Computed properties of Li2InSbSe4 (I-4m2)

Li2InSbSe4 was modelled from LiInSe2 (I41/amd) by replacing 50% of the In by Sb in an ordered pattern.

Method
The geometry is from PBEsol (our DFT code, 420 eV cutoff) under symmetry constraints. Values from the hybrid HISS (our DFT code), the machine-learned potential MACE-MPA-0 and MS-B86bl (VASP) follow a separate relaxation.

Computing times, on virtual CPUs of a shared Intel Xeon server
Method | k-points | One run
PBEsol (our DFT code) | 9×9×9 | 3.7 min on 1 CPU
r2SCAN (VASP) | 9×9×9 | not given
MS-B86bl (VASP) | 9×9×9 | not given
HISS (our DFT code) | 9×9×9 | 8.6 min on 16 CPUs
MACE-MPA-0 | n/a | under 1 s on 1 CPU
One run is the wall time to compute the 8-atom cell from scratch, at fixed geometry with those k-points, plus any analysis of its bands, orbitals and charges, which differs between methods.

HISS tends to make a metal's bands too wide and its moments too large, so a GGA is often nearer to measurement. HISS is a doubly range-separated hybrid on PBE, with exact exchange only at middle range. MS-B86bl is a meta-GGA “made simple”, meant for molecules on metals. The density of states is a broadened average over interpolated bands, and can be 20% or more from the value at the Fermi level itself.

Properties
Formation energy (eV/atom): PBEsol gives −0.709, MACE-MPA-0 gives −0.708, MS-B86bl gives −0.676
Volume per atom (Å³): PBEsol gives 21.69, HISS gives 21.97, MACE-MPA-0 gives 22.72, MS-B86bl gives 22.65
Density of states within 0.4 eV of E_F (states/eV per atom): PBEsol gives 0.15, HISS gives 0.05, MS-B86bl gives 0.13

It has no band gap in PBEsol, and the states at the Fermi level are mainly Se p. It has none in HISS either.

Stability
At 0 K, PBEsol finds it unstable, with imaginary vibration at the zone centre (down to 32i cm⁻¹), though local-orbital PBEsol in the program CP2K finds no imaginary vibration at the zone centre.

Structure
data_Li2InSbSe4
_symmetry_space_group_name_H-M 'I-4m2'
_symmetry_Int_Tables_number 119
_cell_length_a 5.574
_cell_length_b 5.574
_cell_length_c 11.169
_cell_angle_alpha 90
_cell_angle_beta 90
_cell_angle_gamma 90
loop_
_atom_site_label
_atom_site_fract_x
_atom_site_fract_y
_atom_site_fract_z
Li1 0 0 0
Li2 0 0.5 0.25
Se1 0.5 0 0.0051
Se2 0 0 0.2487
Sb1 0 0 0.5
In1 0.5 0 0.25